Computed properties of Y2GaIn2As (Amm2)

Y2GaIn2As was derived from Y2GaSn2Bi (Amm2; itself made from YAlGe by substitution) by replacing Bi by As, then replacing Sn by In.

VASP relaxed the cell in PBE, with PBE PAW potentials (Ga_d, As, Y_sv, In_d), a 450 eV cutoff, Gaussian smearing of 0.1 eV. A copy was also relaxed with the machine-learned potential PET-MAD-S 1.6.

Computing times, on virtual CPUs of a shared server
Method | k-points | One run
PBE (VASP) | 6×9×9 | 4.9 min on 1 CPU
PET-MAD-S 1.6 | n/a | under 1 s on 1 CPU
One run is the wall time to compute the 6-atom cell from scratch, at fixed geometry with those k-points, plus any analysis of its bands, orbitals and charges, which differs between methods.

The density of states is a broadened average over interpolated bands, and can be 20% or more from the value at the Fermi level itself.

The crystal is orthorhombic, Amm2 (No. 38), with a = 6.025 Å, b = 4.472 Å, c = 10.506 Å. Its sites are Ga 2a (0, 0, 0.3723); Y 2a (0, 0, 0.6820), 2b (1/2, 0, 0.3215); In 4c (0.245, 0, 0.9946); As 2b (1/2, 0, 0.6351).

Method | Formation energy (eV/atom) | Volume per atom (Å³) | Bulk modulus (GPa) | Density of states at E_F (states/eV per atom)
PBE | −0.619 | 23.59 | n/a | 0.37
PET-MAD-S 1.6 | −0.724 | 23.26 | 47 | n/a

It has no band gap in PBE.

At 0 K, PET-MAD-S 1.6 finds a vibration that is very soft or unstable.